Relaxed structures: Sn2GeSi

One point defect at a time was put into Sn2GeSi: Si-on-Ge antisite; Ge-on-Sn antisite (next to 1 Ge and 3 Sn). The perfect cell has 28 atoms. Its lattice was held, and the atoms relaxed.

A neutral Si-on-Ge antisite in Sn2GeSi (R3m), 28-atom cell, relaxed in PBE (GPAW):
{"group": "R3", "cell": {"a": 11.403, "c": 21.626}, "sites": [["Ge", "9b", 0.0493, 0.2397, 0.6183], ["Ge", "9b", 0.142, 0.715, 0.9524], ["Si", "3a", 0, 0, 0.3174], ["Si", "3a", 0, 0, 0.9523], ["Si", "9b", 0.0462, 0.232, 0.9836], ["Si", "9b", 0.1442, 0.7152, 0.3173], ["Sn", "3a", 0, 0, 0.4383], ["Sn", "3a", 0, 0, 0.8303], ["Sn", "9b", 0.0465, 0.2364, 0.1048], ["Sn", "9b", 0.0474, 0.2386, 0.494], ["Sn", "9b", 0.142, 0.7135, 0.8283], ["Sn", "9b", 0.1437, 0.7137, 0.4386]]}

A neutral Ge-on-Sn antisite (next to 1 Ge and 3 Sn) in Sn2GeSi (R3m), 28-atom cell, relaxed in PBE (GPAW):
{"group": "R3", "cell": {"a": 11.403, "c": 21.626}, "sites": [["Ge", "3a", 0, 0, 0.3984], ["Ge", "3a", 0, 0, 0.5171], ["Ge", "9b", 0.0465, 0.2374, 0.1898], ["Ge", "9b", 0.1423, 0.7136, 0.5242], ["Si", "3a", 0, 0, 0.8893], ["Si", "9b", 0.0473, 0.2372, 0.5541], ["Si", "9b", 0.1439, 0.713, 0.8903], ["Sn", "3a", 0, 0, 0.0102], ["Sn", "9b", 0.0494, 0.2405, 0.0653], ["Sn", "9b", 0.0503, 0.2378, 0.6757], ["Sn", "9b", 0.1436, 0.7172, 0.3997], ["Sn", "9b", 0.151, 0.711, 0.0125]]}
